Relaxed structures: HgF2

In HgF2 at 2.5 GPa, every Hg atom was replaced by Ca or Pb. Each began in the structure of HgF2, and the atoms and the lattice relaxed at 2.5 GPa within its symmetry.

HgF2 (Fm-3m), at 2.5 GPa, relaxed in PBEsol (Quantum ESPRESSO):
{"group": "Fm-3m", "cell": {"a": 5.488}, "sites": [["F", "8c", 0.25, 0.25, 0.25], ["Hg", "4a", 0, 0, 0]]}

CaF2 (Fm-3m), at 2.5 GPa, relaxed in PBEsol (Quantum ESPRESSO):
{"group": "Fm-3m", "cell": {"a": 5.364}, "sites": [["Ca", "4a", 0, 0, 0], ["F", "8c", 0.25, 0.25, 0.25]]}

PbF2 (Fm-3m), at 2.5 GPa, relaxed in PBEsol (Quantum ESPRESSO):
{"group": "Fm-3m", "cell": {"a": 5.839}, "sites": [["F", "8c", 0.25, 0.25, 0.25], ["Pb", "4a", 0, 0, 0]]}
